Relaxed structures: Cd5ZnTe6

In Cd5ZnTe6, one Te atom in 12 (site 4 of 4) was replaced by S or As. All runs used one cell of 24 atoms, in which the atoms and the lattice relaxed.

Cd5ZnTe6 (R3), relaxed in PBEsol+D3 (SIESTA):
{"group": "R3", "cell": {"a": 7.812, "c": 22.091}, "sites": [["Cd", "3a", 0, 0, 0.3386], ["Cd", "3a", 0, 0, 0.6629], ["Cd", "9b", 0.0006, 0.6597, 0.4996], ["Te", "3a", 0, 0, 0.2119], ["Te", "3a", 0, 0, 0.537], ["Te", "3a", 0, 0, 0.8806], ["Te", "9b", 0.0167, 0.6721, 0.7066], ["Zn", "3a", 0, 0, 0.0006]]}

S substituting for Te (site 4 of 4) in Cd5ZnTe6 (R3), 1 in 12, relaxed in r2SCAN (VASP):
24
Lattice="-3.9305 6.8079 0 3.9305 6.8079 0 -3.9305 2.2693 -14.8728" pbc="T T T"
Cd -3.931 6.808 -14.82
Zn 0 9.077 -14.829
Cd -3.931 11.346 -14.713
Te 0 9.077 -12.174
S -3.931 11.346 -12.129
Te -3.931 6.808 -12.001
Cd -2.414 4.509 -11.236
Cd -2.697 9.27 -11.236
Cd -2.749 13.452 -11.236
Te -2.458 4.521 -8.39
Te -2.686 9.226 -8.39
Te -2.716 13.484 -8.39
Cd -3.931 6.808 -7.565
Cd 0 9.077 -7.482
Zn 0 4.539 -7.392
Te 0 4.539 -4.732
Te -3.931 6.808 -4.722
Te 0 9.077 -4.647
Cd -2.62 4.557 -3.676
Cd 1.326 6.798 -3.676
Cd -2.636 9.069 -3.676
Te -2.692 4.631 -0.839
Te 1.426 6.824 -0.839
Te -2.665 8.969 -0.839

S substituting for Te (site 4 of 4) in Cd5ZnTe6 (R3), 1 in 12, relaxed in PBEsol (VASP):
24
Lattice="-3.8937 6.7442 0 3.8937 6.7442 0 -3.8937 2.2481 -14.7334" pbc="T T T"
Cd -3.894 6.744 -14.679
Zn 0 8.992 -14.694
Cd -3.894 11.24 -14.578
Te 0 8.992 -12.058
S -3.894 11.24 -12.018
Te -3.894 6.744 -11.885
Cd -2.391 4.466 -11.132
Cd -2.672 9.185 -11.132
Cd -2.724 13.326 -11.132
Te -2.436 4.479 -8.312
Te -2.661 9.139 -8.312
Te -2.69 13.358 -8.312
Cd -3.894 6.744 -7.499
Cd 0 8.992 -7.416
Zn 0 4.496 -7.311
Te 0 4.496 -4.676
Te -3.894 6.744 -4.682
Te 0 8.992 -4.608
Cd -2.599 4.513 -3.64
Cd 1.314 6.738 -3.64
Cd -2.609 8.981 -3.64
Te -2.664 4.585 -0.833
Te 1.409 6.759 -0.833
Te -2.638 8.888 -0.833

S substituting for Te (site 4 of 4) in Cd5ZnTe6 (R3), 1 in 12, relaxed in PBEsol+D3 (SIESTA):
24
Lattice="-3.8755 6.7126 0 3.8755 6.7126 0 -3.8755 2.2375 -14.5662" pbc="T T T"
Cd -3.876 6.713 -14.507
Zn 0 8.95 -14.509
Cd -3.876 11.188 -14.429
Te 0 8.95 -11.88
S -3.876 11.188 -11.898
Te -3.876 6.713 -11.727
Cd -2.363 4.447 -11.022
Cd -2.669 9.155 -11.022
Cd -2.719 13.248 -11.022
Te -2.426 4.455 -8.221
Te -2.645 9.096 -8.221
Te -2.679 13.298 -8.221
Cd -3.876 6.713 -7.459
Cd 0 8.95 -7.352
Zn 0 4.475 -7.195
Te -3.876 6.713 -4.652
Te 0 4.475 -4.573
Te 0 8.95 -4.559
Cd -2.602 4.497 -3.602
Cd 1.32 6.718 -3.602
Cd -2.593 8.923 -3.602
Te -2.647 4.557 -0.815
Te 1.394 6.726 -0.815
Te -2.623 8.854 -0.815

As substituting for Te (site 4 of 4) in Cd5ZnTe6 (R3), 1 in 12, relaxed in r2SCAN (VASP):
24
Lattice="-3.9266 6.8011 0 3.9266 6.8011 0 -3.9266 2.267 -15.0118" pbc="T T T"
Zn 0 9.068 -14.972
Cd -3.927 6.801 -14.923
Cd -3.927 11.335 -14.859
Te 0 9.068 -12.307
As -3.927 11.335 -12.271
Te -3.927 6.801 -12.102
Cd -2.414 4.497 -11.331
Cd -2.688 9.263 -11.331
Cd -2.751 13.444 -11.331
Te -2.479 4.509 -8.454
Te -2.666 9.201 -8.454
Te -2.709 13.495 -8.454
Cd -3.927 6.801 -7.618
Zn 0 4.534 -7.501
Cd 0 9.068 -7.49
Te 0 4.534 -4.821
Te -3.927 6.801 -4.774
Te 0 9.068 -4.656
Cd -2.597 4.567 -3.702
Cd 1.327 6.767 -3.702
Cd -2.657 9.07 -3.702
Te -2.674 4.639 -0.882
Te 1.428 6.797 -0.882
Te -2.681 8.967 -0.882

As substituting for Te (site 4 of 4) in Cd5ZnTe6 (R3), 1 in 12, relaxed in PBEsol (VASP):
24
Lattice="-3.8877 6.7337 0 3.8877 6.7337 0 -3.8877 2.2446 -14.8727" pbc="T T T"
Cd -3.888 6.734 -14.78
Zn 0 8.978 -14.829
Cd -3.888 11.223 -14.729
Te 0 8.978 -12.187
As -3.888 11.223 -12.158
Te -3.888 6.734 -11.986
Cd -2.397 4.453 -11.226
Cd -2.657 9.165 -11.226
Cd -2.721 13.317 -11.226
Te -2.458 4.464 -8.38
Te -2.637 9.107 -8.38
Te -2.681 13.364 -8.38
Cd -3.888 6.734 -7.553
Zn 0 4.489 -7.427
Cd 0 8.978 -7.42
Te 0 4.489 -4.774
Te -3.888 6.734 -4.735
Te 0 8.978 -4.614
Cd -2.572 4.523 -3.664
Cd 1.316 6.7 -3.664
Cd -2.631 8.978 -3.664
Te -2.645 4.59 -0.874
Te 1.41 6.73 -0.874
Te -2.652 8.882 -0.874

As substituting for Te (site 4 of 4) in Cd5ZnTe6 (R3), 1 in 12, relaxed in PBEsol+D3 (SIESTA):
24
Lattice="-3.8669 6.6976 0 3.8669 6.6976 0 -3.8669 2.2325 -14.7239" pbc="T T T"
Zn 0 8.93 -14.664
Cd -3.867 6.698 -14.596
Cd -3.867 11.163 -14.629
As -3.867 11.163 -12.074
Te 0 8.93 -12.03
Te -3.867 6.698 -11.821
Cd -2.366 4.423 -11.12
Cd -2.648 9.134 -11.12
Cd -2.72 13.233 -11.12
Te -2.457 4.427 -8.303
Te -2.605 9.054 -8.303
Te -2.672 13.31 -8.303
Cd -3.867 6.698 -7.528
Zn 0 4.465 -7.361
Cd 0 8.93 -7.313
Te 0 4.465 -4.718
Te -3.867 6.698 -4.72
Te 0 8.93 -4.533
Cd -2.557 4.516 -3.631
Cd 1.322 6.654 -3.631
Cd -2.633 8.923 -3.631
Te -2.616 4.563 -0.86
Te 1.393 6.682 -0.86
Te -2.644 8.848 -0.86
